Relaxed structures: HfZr3S8

In HfZr3S8, every Zr atom was replaced by Ti or Sn. Each began in the structure of HfZr3S8, and the atoms and the lattice relaxed within its symmetry.

HfSn3S8 (P-4m2), unstable to distortion according to a learned potential, relaxed in PBE:
{"group": "P-4m2", "cell": {"a": 4.269, "c": 15.414}, "sites": [["Hf", "1a", 0, 0, 0], ["S", "2g", 0, 0.5, 0.1439], ["S", "2g", 0, 0.5, 0.4131], ["S", "2g", 0, 0.5, 0.6815], ["S", "2g", 0, 0.5, 0.9225], ["Sn", "1d", 0, 0, 0.5], ["Sn", "2f", 0.5, 0.5, 0.2314]]}

HfTi3S8 (P-4m2), held on the lattice of HfZr3S8, relaxed in PBE:
{"group": "P-4m2", "cell": {"a": 4.408, "c": 12.821}, "sites": [["Hf", "1a", 0, 0, 0], ["S", "2g", 0, 0.5, 0.1653], ["S", "2g", 0, 0.5, 0.4128], ["S", "2g", 0, 0.5, 0.6582], ["S", "2g", 0, 0.5, 0.9033], ["Ti", "1d", 0, 0, 0.5], ["Ti", "2f", 0.5, 0.5, 0.2534]]}
